Crystal record: Tm2SmNi4Ga4 (Immm)

The starting structure is that of Tm3Fe4Ge4 (Immm), with the Tm on one of its sites replaced by Sm, Fe replaced by Ni, and Ge replaced by Ga.

VASP relaxed the atoms and the lattice in PBE, with PBE PAW potentials (Ni_pv, Ga_d, Sm_3, Tm_3), a 520 eV cutoff, Gaussian smearing of 0.1 eV and 7×7×7 k-points along the computed cell's own vectors. The spins are collinear and spin–orbit coupling is left out, so no moment has an orbital part. An atom's moment is the part within a sphere round it, so the atoms' moments needn't add up to the cell's.

Computing times, on virtual CPUs of a shared Intel Xeon server
Method | k-points | Work | Runs | Total CPU time
PBE (VASP) | 7×7×7 | 1 cell of 11 atoms, relaxed | 7 | 12 h
A total includes any relaxation, mostly from another method's geometry, and further runs for band edges, spin states, other properties or references, whose cells and meshes can differ.

The 4f electrons of Sm are frozen in the core, as in Sm³⁺, so no computed moment includes theirs. By Hund's rules the free ion has 0.71 μB, from spin and orbit together, and a crystal's field can lower that. The 4f electrons of Tm are frozen in the core, as in Tm³⁺, so no computed moment includes theirs. By Hund's rules the free ion has 7 μB, from spin and orbit together, and a crystal's field can lower that. The PBE formation energy is against the pure elements, each relaxed by the same method, and has no fitted corrections. In a test on known compounds, such values lay typically 0.05 eV per atom from measured enthalpies, and over 0.18 in one case of ten. It doesn't show whether the crystal is stable against other compounds.

The crystal is orthorhombic, Immm (No. 71), with a = 4.050 Å, b = 6.849 Å, c = 13.591 Å. These and the sites are of the conventional cell, and the computed one has 11 atoms.

Element | Site | Position | Spin moment in PBE, without the 4f electrons of Sm and Tm (μB)
Ni | 8l | 0, 0.1935, 0.3246 | 0.00
Ga | 4j | 0, 1/2, 0.2180 | 0.00
Ga | 4h | 1/2, 0.1850, 0 | 0.00
Sm | 2d | 0, 1/2, 0 | 0.00
Tm | 4i | 0, 0, 0.1328 | 0.00

Property | Method and value
Net spin moment of the 11-atom cell, without the 4f electrons of Sm and Tm | PBE gives 0.00 μB
Formation energy | PBE gives −0.562 eV/atom
Volume | PBE gives 17.14 Å³ per atom

In PBE the state given has no atom with a moment of 0.1 μB or more, and no gap or one of under 0.1 eV. Its spins started with sizes of 1.5 μB on Ni. The crystal was first relaxed from a start with parallel spins, and two other patterns of signs were then tried at that geometry. Both ended with much the same moments as the first. An order that wasn't tried may lie lower. The relaxation kept the symmetry of the atoms and their starting spins. Any distortions of under 0.02 Å were then averaged out.